Relaxed structures: Ta2GaAl

Films of Ta2GaAl with (110) faces were cut to different thicknesses. Each has the bulk's composition, and bare surfaces. Indices refer to the conventional cell of the ordered crystal (Pmmm). On the tetragonal axes of the simpler crystal in which Al and Ga aren't told apart, (110) is of the type {101}. The in-plane lattice was held at the bulk's, and all atoms relaxed.

The (110) surface of Ta2GaAl (Pmmm), 4.6 Å film, relaxed in PBEsol (GPAW):
8
Lattice="4.9972 0 0 0 5.6125 0 0 0 15.3232" pbc="T T F"
Al 1.238 2.806 6.133
Ga 1.242 0 6.173
Ta 3.739 1.414 6.718
Ta 3.739 4.198 6.718
Ta 0.998 1.414 8.605
Ta 0.998 4.198 8.605
Ga 3.495 0 9.15
Al 3.498 2.806 9.19

The (110) surface of Ta2GaAl (Pmmm), 7.0 Å film, relaxed in PBEsol (GPAW):
12
Lattice="4.9972 0 0 0 5.6125 0 0 0 17.6463" pbc="T T F"
Ga 1.586 0 6.297
Al 1.584 2.806 6.333
Ta 4.092 1.406 6.615
Ta 4.092 4.207 6.615
Ga 3.158 0 8.823
Ta 0.659 1.404 8.823
Al 3.158 2.806 8.823
Ta 0.659 4.208 8.823
Ta 2.224 1.406 11.031
Ta 2.224 4.207 11.031
Ga 4.729 0 11.349
Al 4.731 2.806 11.314

The (110) surface of Ta2GaAl (Pmmm), 9.3 Å film, relaxed in PBEsol (GPAW):
16
Lattice="4.9972 0 0 0 5.6125 0 0 0 19.9695" pbc="T T F"
Ga 1.378 0 6.231
Al 1.388 2.806 6.243
Ta 3.879 1.409 6.647
Ta 3.879 4.203 6.647
Ta 0.703 1.411 8.757
Ta 0.703 4.202 8.757
Ga 3.158 0 8.894
Al 3.166 2.806 8.889
Ga 4.736 0 11.075
Al 4.728 2.806 11.081
Ta 2.195 1.411 11.213
Ta 2.195 4.202 11.213
Ta 4.016 1.409 13.323
Ta 4.016 4.203 13.323
Ga 1.52 0 13.739
Al 1.51 2.806 13.726

The (110) surface of Ta2GaAl (Pmmm), 11.6 Å film, relaxed in PBEsol (GPAW):
20
Lattice="4.9972 0 0 0 5.6125 0 0 0 22.2927" pbc="T T F"
Ga 1.541 0 6.267
Al 1.545 2.806 6.306
Ta 4.046 1.409 6.622
Ta 4.046 4.204 6.622
Ga 3.143 0 8.827
Ta 0.673 1.408 8.805
Al 3.161 2.806 8.832
Ta 0.673 4.204 8.805
Ga 4.737 0 11.146
Ta 2.238 1.413 11.146
Al 4.737 2.806 11.146
Ta 2.238 4.2 11.146
Ga 1.334 0 13.465
Ta 3.803 1.408 13.488
Al 1.315 2.806 13.46
Ta 3.803 4.204 13.488
Ta 0.43 1.409 15.671
Ta 0.43 4.204 15.671
Ga 2.936 0 16.026
Al 2.931 2.806 15.987
